Hexagonal CuNi4In from first principles

CuNi4In was built from PdNi4In (P-6m2; itself made from Ni2In by substitution) by replacing Pd by Cu.

The geometry is from PBEsol (VASP, 500 eV cutoff) under symmetry constraints. Values from the machine-learned potential SevenNet-l3i5 follow a separate relaxation.

Computing times, on virtual CPUs of a shared Intel Xeon server
Method | k-points | One run
PBEsol (VASP) | 11×11×8 | not given
r2SCAN (GPAW) | 11×11×8 | 2.1 min on 8 CPUs
MS-B86bl (VASP) | 11×11×8 | not given
SevenNet-l3i5 | n/a | under 1 s on 1 CPU
PBEsol+DMFT (w2dynamics) | 16×16×12 | not given
One run is the wall time to compute the 6-atom cell from scratch, at fixed geometry with those k-points, plus any analysis of its bands, orbitals and charges, which differs between methods. DMFT's k-points and times are for primitive cells, which can have fewer atoms, and one run covers its bands and all the iterations of its loop.

A machine-learned potential finds that this structure, once disturbed, distorts and gains at least 98 meV per atom. The properties listed below are for a state with no moment on Ni. The density of states is a broadened average over interpolated bands, and can be 20% or more from the value at the Fermi level itself.

Property | PBEsol | SevenNet-l3i5
Formation energy (eV/atom) | 0.082 | 0.056
Volume per atom (Å³) | 12.18 | 12.37
Bulk modulus (GPa) | n/a | 151
Density of states at E_F (states/eV per atom) | 0.82 | n/a

It has no band gap in PBEsol, and the states at the Fermi level are mainly Ni d. Dynamical mean-field theory (PBEsol+DMFT in w2dynamics; U = 8.5 eV and J = 0.93 eV on Ni d) describes the paramagnet at 600 K. Such results depend on U and J. The paramagnet is a Fermi liquid. It has a mass enhancement of 1.8 and no large unscreened d moment.

At 0 K, SevenNet-l3i5 finds it unstable, with imaginary vibration at the zone centre (down to 100i cm⁻¹). In PBEsol it is unstable against its elements.

The crystal is hexagonal (P-6m2). Its primitive cell in POSCAR format:
CuNi4In
1.0
4.1359 0 0
-2.068 3.5818 0
0 0 4.9312
Ni Cu In
4 1 1
Direct
0 0 0.2383
0 0 0.7617
0.6667 0.3333 0.5
0.3333 0.6667 0
0.6667 0.3333 0
0.3333 0.6667 0.5